Relaxed structures: Si3N4

One point defect at a time was put into Si3N4: N vacancy; Si vacancy; N interstitial. The perfect cell has 28 atoms. Its lattice was held, and the atoms relaxed.

A neutral N interstitial in Si3N4 (I-43d), 28-atom cell, spin-polarized, relaxed in PBEsol (VASP):
29
Lattice="0 0 -6.4566 0 -6.4566 0 -6.4566 0 0" pbc="T T T"
Si -1.542 -5.627 -6.438
N -3.411 -3.031 -6.277
N -2.982 -0.141 -6.236
Si -0.03 -1.507 -5.485
N -4.986 -4.958 -5.083
N -1.372 -4.649 -5.006
Si -2.478 -3.335 -4.872
Si -4.008 -6.386 -4.836
N -1.564 -1.944 -4.75
N -4.91 -1.42 -4.656
Si -6.346 -4.628 -4.072
N -0.356 -0.351 -3.73
N -3.042 -6.25 -3.394
N -3.41 -3.428 -3.397
Si -1.829 -1.045 -3.304
Si -4.775 -2.347 -3.181
N -6.187 -5.931 -2.957
N -6.23 -3.259 -3.015
Si -3.159 -4.824 -2.379
N -1.816 -1.806 -1.766
N -4.576 -1.375 -1.751
Si -0.75 -3.169 -1.56
Si -5.49 -6.387 -1.455
N -1.702 -4.641 -1.427
N -4.539 -4.963 -1.342
Si -3.181 -1.586 -0.729
N -0.146 -0.175 -0.168
N -6.244 -2.938 -0.135
Si -4.839 -3.938 -0.011
